Relaxed structures: La3Rh2CuIn3

Films of La3Rh2CuIn3 with (10-10) faces were cut to different thicknesses. Each has the bulk's composition, and bare surfaces. Indices refer to the conventional cell of the ordered crystal (P-62m). The in-plane lattice was held at the bulk's, and all atoms relaxed.

La3Rh2CuIn3 (P-62m), relaxed in PBEsol:
{"group": "P-62m", "cell": {"a": 7.503, "c": 4.122}, "sites": [["Cu", "1a", 0, 0, 0], ["In", "3g", 0, 0.757, 0.5], ["La", "3f", 0, 0.4186, 0], ["Rh", "2d", "1/3", "2/3", 0.5]]}

La3Rh2CuIn3 (P-62m), relaxed in r2SCAN+SOC:
{"group": "P-62m", "cell": {"a": 7.603, "c": 4.158}, "sites": [["Cu", "1a", 0, 0, 0], ["In", "3g", 0, 0.7589, 0.5], ["La", "3f", 0, 0.4193, 0], ["Rh", "2d", "1/3", "2/3", 0.5]]}

The (10-10) surface of La3Rh2CuIn3 (P-62m), 6.5 Å film, relaxed in r2SCAN:
9
Lattice="4.1587 0 0 0 7.6047 0 0 0 18.4399" pbc="T T F"
La 0 1.887 6.578
Rh 2.079 0.165 7.233
In 2.079 4.809 7.499
In 2.079 2.093 9.22
Cu 0 3.811 9.22
La 0 6.989 9.22
In 2.079 4.809 10.941
Rh 2.079 0.165 11.206
La 0 1.887 11.862

The (10-10) surface of La3Rh2CuIn3 (P-62m), 6.5 Å film, relaxed in PBEsol:
9
Lattice="4.1215 0 0 0 7.5031 0 0 0 18.4399" pbc="T T F"
La 0 1.863 6.608
Rh 2.061 0.145 7.254
In 2.061 4.755 7.49
In 2.061 2.064 9.22
Cu 0 3.769 9.22
La 0 6.9 9.22
In 2.061 4.755 10.949
Rh 2.061 0.145 11.186
La 0 1.863 11.832

The (10-10) surface of La3Rh2CuIn3 (P-62m), 13.0 Å film, relaxed in r2SCAN:
18
Lattice="4.1587 0 0 0 7.6047 0 0 0 24.9375" pbc="T T F"
La 0 1.831 6.542
Rh 2.079 0.135 7.256
In 2.079 4.818 7.361
Cu 0 3.81 9.108
In 2.079 2.059 9.204
La 0 7.008 9.259
In 2.079 4.727 10.705
Rh 2.079 7.595 11.413
La 0 2.238 11.943
La 0 6.04 12.995
Rh 2.079 3.792 13.524
In 2.079 0.925 14.232
La 0 3.206 15.679
In 2.079 5.862 15.733
Cu 0 0.007 15.829
In 2.079 1.016 17.577
Rh 2.079 3.938 17.681
La 0 5.634 18.396

The (10-10) surface of La3Rh2CuIn3 (P-62m), 13.0 Å film, relaxed in PBEsol:
18
Lattice="4.1215 0 0 0 7.5031 0 0 0 24.9375" pbc="T T F"
La 0 1.818 6.622
Rh 2.061 0.121 7.315
In 2.061 4.764 7.411
Cu 0 3.758 9.143
In 2.061 2.017 9.26
La 0 6.911 9.299
In 2.061 4.666 10.743
Rh 2.061 7.495 11.423
La 0 2.213 11.948
La 0 5.964 12.99
Rh 2.061 3.744 13.514
In 2.061 0.914 14.195
La 0 3.16 15.638
In 2.061 5.769 15.678
Cu 0 0.007 15.795
In 2.061 1.012 17.527
Rh 2.061 3.873 17.623
La 0 5.57 18.315

The (10-10) surface of La3Rh2CuIn3 (P-62m), 19.5 Å film, relaxed in r2SCAN:
27
Lattice="4.1587 0 0 0 7.6047 0 0 0 31.4351" pbc="T T F"
La 0 1.84 6.496
Rh 2.079 0.132 7.215
In 2.079 4.809 7.307
Cu 0 3.806 9.06
In 2.079 2.052 9.16
La 0 6.996 9.198
In 2.079 4.717 10.656
Rh 2.079 7.585 11.36
La 0 2.238 11.896
La 0 6.008 12.948
Rh 2.079 3.816 13.507
In 2.079 0.936 14.131
La 0 3.209 15.718
In 2.079 5.783 15.718
Cu 0 7.603 15.718
In 2.079 0.936 17.304
Rh 2.079 3.816 17.928
La 0 6.008 18.488
La 0 2.238 19.539
Rh 2.079 7.585 20.075
In 2.079 4.717 20.779
La 0 6.996 22.238
In 2.079 2.052 22.275
Cu 0 3.806 22.375
In 2.079 4.809 24.128
Rh 2.079 0.132 24.22
La 0 1.84 24.939

The (10-10) surface of La3Rh2CuIn3 (P-62m), 19.5 Å film, relaxed in PBEsol:
27
Lattice="4.1215 0 0 0 7.5031 0 0 0 31.4351" pbc="T T F"
La 0 1.825 6.615
Rh 2.061 0.118 7.313
In 2.061 4.753 7.398
Cu 0 3.755 9.137
In 2.061 2.011 9.257
La 0 6.899 9.28
In 2.061 4.658 10.737
Rh 2.061 7.488 11.41
La 0 2.212 11.943
La 0 5.934 12.988
Rh 2.061 3.765 13.535
In 2.061 0.929 14.141
La 0 3.157 15.718
In 2.061 5.691 15.718
Cu 0 7.501 15.718
In 2.061 0.929 17.294
Rh 2.061 3.765 17.9
La 0 5.934 18.447
La 0 2.212 19.492
Rh 2.061 7.488 20.025
In 2.061 4.658 20.698
In 2.061 2.011 22.178
La 0 6.899 22.155
Cu 0 3.755 22.298
In 2.061 4.753 24.037
Rh 2.061 0.118 24.122
La 0 1.825 24.82

The (10-10) surface of La3Rh2CuIn3 (P-62m), 19.5 Å film, relaxed in r2SCAN+SOC:
27
Lattice="4.158 0 0 0 7.6035 0 0 0 31.4351" pbc="T T F"
La 0 1.847 6.499
Rh 2.079 0.13 7.216
In 2.079 4.806 7.31
Cu 0 3.805 9.061
In 2.079 2.05 9.162
La 0 6.994 9.196
In 2.079 4.716 10.657
Rh 2.079 7.584 11.36
La 0 2.237 11.896
La 0 6.008 12.948
Rh 2.079 3.815 13.507
In 2.079 0.936 14.132
La 0 3.208 15.718
In 2.079 5.782 15.718
Cu 0 7.602 15.718
In 2.079 0.936 17.303
Rh 2.079 3.815 17.928
La 0 6.008 18.487
La 0 2.237 19.539
Rh 2.079 7.584 20.075
In 2.079 4.716 20.778
La 0 6.994 22.239
In 2.079 2.05 22.273
Cu 0 3.805 22.374
In 2.079 4.806 24.125
Rh 2.079 0.13 24.219
La 0 1.847 24.936
